Relaxed structures: LiNbO3

In LiNbO3, a fraction x of the Li atoms was replaced by Na. Every composition used one cell of 10 atoms with 2 of these sites, and the atoms and the lattice relaxed.

LiNbO3 (R3c), relaxed in MS2 (VASP):
{"group": "R3c", "cell": {"a": 5.153, "c": 13.968}, "sites": [["Li", "6a", 0, 0, 0.2181], ["Nb", "6a", 0, 0, 0.0002], ["O", "18b", 0.0121, 0.3745, 0.27]]}

LiNbO3 (R3c), relaxed in AM05 (SIESTA):
{"group": "R3c", "cell": {"a": 5.175, "c": 13.831}, "sites": [["Li", "6a", 0, 0, 0.2189], ["Nb", "6a", 0, 0, 0.0004], ["O", "18b", 0.0111, 0.3838, 0.2696]]}

NaLiNb2O6 (R3), relaxed in MS2 (VASP):
{"group": "R3", "cell": {"a": 5.355, "c": 13.961}, "sites": [["Li", "3a", 0, 0, 0.7872], ["Na", "3a", 0, 0, 0.2655], ["Nb", "3a", 0, 0, 0.0019], ["Nb", "3a", 0, 0, 0.4982], ["O", "9b", 0.0547, 0.338, 0.0663], ["O", "9b", 0.087, 0.7417, 0.5639]]}

NaLiNb2O6 (R3), relaxed in AM05 (SIESTA):
{"group": "R3", "cell": {"a": 5.366, "c": 13.83}, "sites": [["Li", "3a", 0, 0, 0.7842], ["Na", "3a", 0, 0, 0.2615], ["Nb", "3a", 0, 0, 0.0019], ["Nb", "3a", 0, 0, 0.4984], ["O", "9b", 0.065, 0.3371, 0.0674], ["O", "9b", 0.0962, 0.7527, 0.5652]]}

NaNbO3 (R3c), relaxed in AM05 (SIESTA):
{"group": "R3c", "cell": {"a": 5.516, "c": 13.744}, "sites": [["Na", "6a", 0, 0, 0.259], ["Nb", "6a", 0, 0, 0.0014], ["O", "18b", 0.1075, 0.337, 0.0705]]}
